Monoclinic Ge2Te3S from first principles

This crystal was derived from GeS2 (I-42d) by replacing 75% of the S by Te in an ordered pattern.

Method
GPAW relaxed the cell in PBEsol, with GPAW's PBE PAW data sets, plane waves to 450 eV, Gaussian smearing of 0.02 eV. A copy was also relaxed with the machine-learned potential MACE-MPA-0.

Computing times, on virtual CPUs of a shared AMD EPYC server
Method | k-points | One run
PBEsol (GPAW) | 6×6×6 | 2.6 min on 2 CPUs
MACE-MPA-0 | n/a | under 1 s on 1 CPU
One run is the wall time to compute the 6-atom cell from scratch, at fixed geometry with those k-points, plus any analysis of its bands, orbitals and charges, which differs between methods.

Properties
Method | Volume per atom (Å³) | Bulk modulus (GPa) | Shear modulus (GPa) | Debye temperature from elasticity (K)
PBEsol | 29.62 | 20 | 11 | 158
MACE-MPA-0 | 33.15 | 17 | 8 | 136

It has no band gap in PBEsol. r2SCAN-L in the program VASP has no result, as it relaxes the crystal to another structure. The hybrid HSE06 in the program VASP has no result, as it relaxes the crystal to another structure.

Stability
At 0 K, PBEsol finds no imaginary vibration at the zone centre. Its PBEsol energy of mixing from GeS2 and GeTe2 in the I-42d structure is +7 meV/atom.

Structure
The crystal is monoclinic (C2). Its primitive cell in extended XYZ format, in Å:
6
Lattice="-2.9425 2.9655 5.4787 2.9425 -2.6623 5.266 2.9425 2.6623 -5.266" pbc="T T T"
Te 1.31 1.26 4.338
Te 1.495 -1.217 6.662
Te 1.31 1.629 -1.546
S -1.432 1.596 6.769
Ge 0.13 3.021 2.79
Ge 0.13 5.497 0.215

Ge has 1 S at 2.26 and 3 Te at 2.62 to 2.63 Å.